Nb2V2Cr6CoNi (P2/m)

This crystal was modelled from Nb2Cr3Co (R-3m) by making a 1 + 1 superlattice of Nb and Ta (11-20) planes ({110} on the underlying cubic axes), then replacing 50% of the Co by Ni in an ordered pattern, then replacing Ta by V.

How was it computed?
Structure relaxed by r2SCAN in our DFT code. Relaxed separately: the hybrid HSE06 (our DFT code) and PBEsol (our DFT code).

Computing times, on virtual CPUs of a shared AMD EPYC server
Method | k-points | One run
r2SCAN (our DFT code) | 6×7×5 | 97 s on 1 CPU
r2SCAN (VASP) | 6×7×5 | not given
PBEsol (our DFT code) | 6×7×5 | 63 s on 1 CPU
SCAN+rVV10 (VASP) | 6×7×5 | not given
r2SCAN+rVV10 (our DFT code) | 6×7×5 | 74 s on 1 CPU
HSEsol (our DFT code) | 6×7×5 | 1.9 min on 8 CPUs
HSE06 (our DFT code) | 6×7×5 | 2.3 min on 8 CPUs
One run is the wall time to compute the 12-atom cell from scratch, at fixed geometry with those k-points, plus any analysis of its bands, orbitals and charges, which differs between methods.

The properties listed below are for a state with no moment on Co, Cr or Ni. HSE06 tends to make a metal's bands too wide and its moments too large, so a GGA is often nearer to measurement. The density of states is a broadened average over interpolated bands, and can be 20% or more from the value at the Fermi level itself.

What does the calculation predict?
Method | Formation energy (eV/atom) | Volume per atom (Å³) | Density of states within 0.4 eV of E_F (states/eV per atom)
r2SCAN | 0.158 | 12.73 | 1.25
HSE06 | 0.652 | 12.52 | 0.85
PBEsol | −0.016 | 12.52 | 1.30

It has no band gap in r2SCAN, and the states at the Fermi level are mainly Cr d and V d. It has none in HSEsol or HSE06 either.

What is known of its stability?
At 0 K, the machine-learned potential MACE-MPA-0 finds no imaginary vibration in a supercell of 48 atoms. In r2SCAN it is unstable against its elements.

Where are the atoms?
The crystal is monoclinic (P2/m). Its primitive cell in POSCAR format:
Nb2V2Cr6CoNi
1.0
-0.2809 4.8782 0
0 0 4.6493
6.7356 -0.0259 0
Cr Ni Co V Nb
6 1 1 2 2
Direct
0.7554 0.2424 0.2597
0.2446 0.7576 0.7403
0.2446 0.2424 0.7403
0.7554 0.7576 0.2597
0.5 0 0
0 0.5 0.5
0 0 0
0.5 0.5 0.5
0.751 0 0.6175
0.249 0 0.3825
0.2565 0.5 0.129
0.7435 0.5 0.871